LiAlNCl (R3m)

This crystal was derived from CuInNCl (R3m; itself made from MgO by substitution) by replacing Cu by Li, then replacing In by Al.

PBE+D3(BJ): plane-wave DFT (VASP), gave the structure
HSE06@PBE: hybrid DFT (GPAW), at the PBE+D3(BJ) geometry
r2SCAN: meta-GGA DFT (GPAW), at the PBE+D3(BJ) geometry

Computing times, on virtual CPUs of a shared server
Method | k-points | One run
PBE+D3(BJ) (VASP) | 9×9×9 | not given
r2SCAN (GPAW) | 9×9×9 | 13 min on 2 CPUs
HSE06@PBE (GPAW) | 5×5×5 | 3.8 min on 2 CPUs
One run is the wall time to compute the 4-atom cell from scratch, at fixed geometry with those k-points, plus any analysis of its bands, orbitals and charges, which differs between methods.

A machine-learned potential finds that this structure, once disturbed, distorts and gains at least 71 meV per atom. The HSE06@PBE k-mesh misses a band edge, which was reached by a step of 0.45 eV along the PBE+D3(BJ) bands.

Property | Method and value
Band gap (eV) | PBE+D3(BJ) gives 4.30, HSE06@PBE gives 5.67, r2SCAN gives 4.93
Formation energy (eV/atom) | PBE+D3(BJ) gives −1.334
Volume per atom (Å³) | PBE+D3(BJ) gives 11.92
Highest TO phonon at Γ (cm⁻¹) | PBE+D3(BJ) gives 642

In PBE+D3(BJ) the gap is indirect; the valence edge is mainly N p and Cl p; the conduction edge is mainly Al s and Al p. Local-orbital LDA in the program SIESTA disagrees on the formation energy, giving −1.723 eV/atom.

At 0 K, PBE+D3(BJ) finds no imaginary vibration at the zone centre.

data_LiAlNCl
_symmetry_space_group_name_H-M 'R3m'
_symmetry_Int_Tables_number 160
_cell_length_a 3.112
_cell_length_b 3.112
_cell_length_c 17.063
_cell_angle_alpha 90
_cell_angle_beta 90
_cell_angle_gamma 120
loop_
_atom_site_label
_atom_site_fract_x
_atom_site_fract_y
_atom_site_fract_z
N1 0 0 0.7652
Cl1 0 0 0.2518
Li1 0 0 0.0156
Al1 0 0 0.4674